Relaxed structures: Cu4InGa3O8

Biaxial strain was applied to Cu4InGa3O8 in the (10-10) plane. Positive strain is tensile. The atoms and the rest of the lattice relaxed, so that the only stress is the imposed one.

Cu4InGa3O8 (P-3m1), -2% biaxial strain in the (10-10) plane, relaxed in PBEsol (VASP):
{"group": "C2/m", "cell": {"a": 5.394, "b": 2.991, "c": 22.548, "beta": 90.09}, "sites": [["Cu", "4i", 0.1626, 0.5, 0.3773], ["Cu", "4i", 0.1686, 0.5, 0.8682], ["Ga", "2c", 0, 0, 0.5], ["Ga", "4i", 0.003, 0, 0.7455], ["In", "2a", 0, 0, 0], ["O", "4i", 0.163, 0.5, 0.2969], ["O", "4i", 0.1655, 0.5, 0.4576], ["O", "4i", 0.169, 0.5, 0.7878], ["O", "4i", 0.1718, 0.5, 0.9483]]}

Cu4InGa3O8 (P-3m1), -1% biaxial strain in the (10-10) plane, relaxed in PBEsol (VASP):
{"group": "C2/m", "cell": {"a": 5.339, "b": 3.022, "c": 22.779, "beta": 90.06}, "sites": [["Cu", "4i", 0.1651, 0.5, 0.3772], ["Cu", "4i", 0.1672, 0.5, 0.8682], ["Ga", "2c", 0, 0, 0.5], ["Ga", "4i", 0.0006, 0, 0.7455], ["In", "2a", 0, 0, 0], ["O", "4i", 0.1657, 0.5, 0.2971], ["O", "4i", 0.166, 0.5, 0.4574], ["O", "4i", 0.1669, 0.5, 0.7881], ["O", "4i", 0.1691, 0.5, 0.9481]]}

Cu4InGa3O8 (P-3m1), +1% biaxial strain in the (10-10) plane, relaxed in PBEsol (VASP):
{"group": "C2/m", "cell": {"a": 5.239, "b": 3.083, "c": 23.239, "beta": 90.08}, "sites": [["Cu", "4i", 0.1662, 0.5, 0.1317], ["Cu", "4i", 0.1683, 0.5, 0.6228], ["Ga", "2c", 0, 0, 0.5], ["Ga", "4i", 0.0007, 0, 0.7455], ["In", "2a", 0, 0, 0], ["O", "4i", 0.1644, 0.5, 0.0521], ["O", "4i", 0.1662, 0.5, 0.2116], ["O", "4i", 0.1674, 0.5, 0.5429], ["O", "4i", 0.1676, 0.5, 0.7026]]}

Cu4InGa3O8 (P-3m1), +2% biaxial strain in the (10-10) plane, relaxed in PBEsol (VASP):
{"group": "C2/m", "cell": {"a": 5.194, "b": 3.113, "c": 23.469, "beta": 90.18}, "sites": [["Cu", "4i", 0.1656, 0.5, 0.1316], ["Cu", "4i", 0.17, 0.5, 0.6228], ["Ga", "2c", 0, 0, 0.5], ["Ga", "4i", 0.0015, 0, 0.7456], ["In", "2a", 0, 0, 0], ["O", "4i", 0.1624, 0.5, 0.0521], ["O", "4i", 0.1656, 0.5, 0.2114], ["O", "4i", 0.1683, 0.5, 0.543], ["O", "4i", 0.1687, 0.5, 0.7026]]}

Cu4InGa3O8 (P-3m1), +2% biaxial strain in the (10-10) plane, other dimensions held, relaxed in PBEsol (VASP):
{"group": "C2/m", "cell": {"a": 5.287, "b": 3.113, "c": 23.469, "beta": 90.0}, "sites": [["Cu", "4i", 0.1663, 0.5, 0.8685], ["Cu", "4i", 0.1689, 0.5, 0.3772], ["Ga", "2c", 0, 0, 0.5], ["Ga", "4i", 0.0009, 0, 0.2543], ["In", "2a", 0, 0, 0], ["O", "4i", 0.1643, 0.5, 0.9482], ["O", "4i", 0.1666, 0.5, 0.7885], ["O", "4i", 0.1677, 0.5, 0.4571], ["O", "4i", 0.1685, 0.5, 0.2972]]}
